Crystal record: H2InTiO4 (Pm)

H2InTiO4 was built from H2InCrO4 (Pm; itself made from HCrO2 by substitution) by replacing Cr by Ti.

Method
The geometry is from PBE (VASP, 520 eV cutoff) under symmetry constraints. Values from the machine-learned potential MACE-MPA-0 follow a separate relaxation.

Computing times, on virtual CPUs of a shared server
Method | k-points | One run
PBE (VASP) | 8×11×7 | 4.7 min on 2 CPUs
MACE-MPA-0 | n/a | under 1 s on 1 CPU
One run is the wall time to compute the 8-atom cell from scratch, at fixed geometry with those k-points, plus any analysis of its bands, orbitals and charges, which differs between methods.

The density of states is a broadened average over interpolated bands, and can be 20% or more from the value at the Fermi level itself. PBE often misses the gap of magnetic compounds like this one. Bulk H2InTiO4 was computed with parallel spins. At its relaxed geometry under PBE, the lower of two antiparallel starts ends about 15 meV per magnetic atom higher, and no other order was tried.

Structure
Monoclinic, Pm (No. 6), with a = 4.634 Å, b = 3.170 Å, c = 5.259 Å, β = 90.4°
H 1b (0.190, 1/2, 0.966), 1a (0.804, 0, 0.460)
O 1a (0.533, 0, 0.644), 1b (0.498, 1/2, 0.121), 1b (0.009, 1/2, 0.856), 1a (0.973, 0, 0.335)
Ti 1a (0.722, 0, 0.980)
In 1b (0.270, 1/2, 0.484)

Properties
Property | Method and value
Formation energy (eV/atom) | PBE gives −1.738
Spin moment per atom (μB) | PBE gives 0.12
Volume per atom (Å³) | PBE gives 9.66, MACE-MPA-0 gives 9.75
Bulk modulus (GPa) | MACE-MPA-0 gives 112
Density of states at E_F (states/eV per atom) | PBE gives 0.38

It has no band gap in PBE, and the states at the Fermi level are mainly Ti d.

Stability
At 0 K, MACE-MPA-0 finds no imaginary vibration in a supercell of 64 atoms.